Relaxed structures: Ga2AlBN4

In Ga2AlBN4, every N atom was replaced by P, As or Sb. Each began in the structure of Ga2AlBN4, and the atoms and the lattice relaxed within its symmetry.

Ga2AlBN4 (Pmm2), unstable to distortion according to a learned potential, relaxed in rVV10:
{"group": "Pmm2", "cell": {"a": 3.059, "b": 6.307, "c": 5.342}, "sites": [["Al", "1d", 0.5, 0.5, 0.6707], ["B", "1b", 0, 0.5, 0.1516], ["Ga", "1a", 0, 0, 0.4967], ["Ga", "1c", 0.5, 0, 0.0028], ["N", "1a", 0, 0, 0.1671], ["N", "1b", 0, 0.5, 0.8736], ["N", "1c", 0.5, 0, 0.6685], ["N", "1d", 0.5, 0.5, 0.3024]]}

Ga2AlBP4 (Pmm2), unstable to distortion according to a learned potential, relaxed in r2SCAN+D3(BJ):
{"group": "Pmm2", "cell": {"a": 3.703, "b": 7.131, "c": 6.537}, "sites": [["Al", "1d", 0.5, 0.5, 0.6679], ["B", "1b", 0, 0.5, 0.164], ["Ga", "1a", 0, 0, 0.4947], ["Ga", "1c", 0.5, 0, 0.9985], ["P", "1a", 0, 0, 0.1657], ["P", "1b", 0, 0.5, 0.8717], ["P", "1c", 0.5, 0, 0.6662], ["P", "1d", 0.5, 0.5, 0.3047]]}

Ga2AlBP4 (Pmm2), unstable to distortion according to a learned potential, relaxed in rVV10:
{"group": "Pmm2", "cell": {"a": 3.749, "b": 7.304, "c": 6.607}, "sites": [["Al", "1d", 0.5, 0.5, 0.6674], ["B", "1b", 0, 0.5, 0.162], ["Ga", "1a", 0, 0, 0.4962], ["Ga", "1c", 0.5, 0, 0.9999], ["P", "1a", 0, 0, 0.1668], ["P", "1b", 0, 0.5, 0.8709], ["P", "1c", 0.5, 0, 0.6674], ["P", "1d", 0.5, 0.5, 0.3029]]}

Ga2AlBAs4 (Pmm2), unstable to distortion according to a learned potential, relaxed in rVV10:
{"group": "Pmm2", "cell": {"a": 3.95, "b": 7.321, "c": 6.931}, "sites": [["Al", "1d", 0.5, 0.5, 0.6663], ["As", "1a", 0, 0, 0.1683], ["As", "1b", 0, 0.5, 0.8669], ["As", "1c", 0.5, 0, 0.6691], ["As", "1d", 0.5, 0.5, 0.3022], ["B", "1b", 0, 0.5, 0.1597], ["Ga", "1a", 0, 0, 0.4982], ["Ga", "1c", 0.5, 0, 0.0024]]}
